Relaxed structures: HfTiSe4

Hydrostatic pressure was applied to HfTiSe4. The atoms and the lattice relaxed at each pressure.

HfTiSe4 (P-4m2), unstable to distortion according to a learned potential, relaxed in PBEsol (GPAW):
{"group": "P-4m2", "cell": {"a": 4.483, "c": 6.509}, "sites": [["Hf", "1a", 0, 0, 0], ["Se", "2g", 0, 0.5, 0.2112], ["Se", "2g", 0, 0.5, 0.6952], ["Ti", "1c", 0.5, 0.5, 0.5]]}

HfTiSe4 (P-4m2), at 2 GPa, relaxed in PBEsol (GPAW):
{"group": "P-4m2", "cell": {"a": 4.454, "c": 6.454}, "sites": [["Hf", "1a", 0, 0, 0], ["Se", "2g", 0, 0.5, 0.2133], ["Se", "2g", 0, 0.5, 0.6968], ["Ti", "1c", 0.5, 0.5, 0.5]]}

HfTiSe4 (P-4m2), at 4 GPa, relaxed in PBEsol (GPAW):
{"group": "P-4m2", "cell": {"a": 4.427, "c": 6.405}, "sites": [["Hf", "1a", 0, 0, 0], ["Se", "2g", 0, 0.5, 0.2151], ["Se", "2g", 0, 0.5, 0.698], ["Ti", "1c", 0.5, 0.5, 0.5]]}

HfTiSe4 (P-4m2), at 6 GPa, relaxed in PBEsol (GPAW):
{"group": "P-4m2", "cell": {"a": 4.401, "c": 6.362}, "sites": [["Hf", "1a", 0, 0, 0], ["Se", "2g", 0, 0.5, 0.2168], ["Se", "2g", 0, 0.5, 0.6991], ["Ti", "1c", 0.5, 0.5, 0.5]]}
